Relaxed structures: NiCO3

Biaxial strain was applied to NiCO3 in the (0001) plane. Positive strain is tensile. The atoms and the rest of the lattice relaxed, so that the only stress is the imposed one.

NiCO3 (R-3c), -0.5% biaxial strain in the (0001) plane, spin-polarized, relaxed in r2SCAN (VASP):
{"group": "R-3c", "cell": {"a": 4.574, "c": 14.69}, "sites": [["C", "6a", 0, 0, 0.25], ["Ni", "6b", 0, 0, 0], ["O", "18e", 0, 0.2817, 0.25]]}

NiCO3 (R-3c), -0.5% biaxial strain in the (0001) plane, spin-polarized, relaxed in PBE (GPAW):
{"group": "R-3c", "cell": {"a": 4.61, "c": 14.949}, "sites": [["C", "6a", 0, 0, 0.25], ["Ni", "6b", 0, 0, 0], ["O", "18e", 0, 0.2808, 0.25]]}

NiCO3 (R-3c), +0.5% biaxial strain in the (0001) plane, spin-polarized, relaxed in r2SCAN (VASP):
{"group": "R-3c", "cell": {"a": 4.62, "c": 14.546}, "sites": [["C", "6a", 0, 0, 0.25], ["Ni", "6b", 0, 0, 0], ["O", "18e", 0, 0.2793, 0.25]]}

NiCO3 (R-3c), +0.5% biaxial strain in the (0001) plane, spin-polarized, relaxed in PBE (GPAW):
{"group": "R-3c", "cell": {"a": 4.656, "c": 14.806}, "sites": [["C", "6a", 0, 0, 0.25], ["Ni", "6b", 0, 0, 0], ["O", "18e", 0, 0.2784, 0.25]]}

NiCO3 (R-3c), +1% biaxial strain in the (0001) plane, spin-polarized, relaxed in r2SCAN (VASP):
{"group": "R-3c", "cell": {"a": 4.643, "c": 14.477}, "sites": [["C", "6a", 0, 0, 0.25], ["Ni", "6b", 0, 0, 0], ["O", "18e", 0, 0.2782, 0.25]]}

NiCO3 (R-3c), +1% biaxial strain in the (0001) plane, spin-polarized, relaxed in PBE (GPAW):
{"group": "R-3c", "cell": {"a": 4.679, "c": 14.738}, "sites": [["C", "6a", 0, 0, 0.25], ["Ni", "6b", 0, 0, 0], ["O", "18e", 0, 0.2772, 0.75]]}

NiCO3 (R-3c), +1% biaxial strain in the (0001) plane, other dimensions held, spin-polarized, relaxed in r2SCAN (VASP):
{"group": "R-3c", "cell": {"a": 4.643, "c": 14.617}, "sites": [["C", "6a", 0, 0, 0.25], ["Ni", "6b", 0, 0, 0], ["O", "18e", 0, 0.2783, 0.25]]}

NiCO3 (R-3c), +1% biaxial strain in the (0001) plane, other dimensions held, spin-polarized, relaxed in PBE (GPAW):
{"group": "R-3c", "cell": {"a": 4.679, "c": 14.877}, "sites": [["C", "6a", 0, 0, 0.25], ["Ni", "6b", 0, 0, 0], ["O", "18e", 0, 0.2773, 0.75]]}
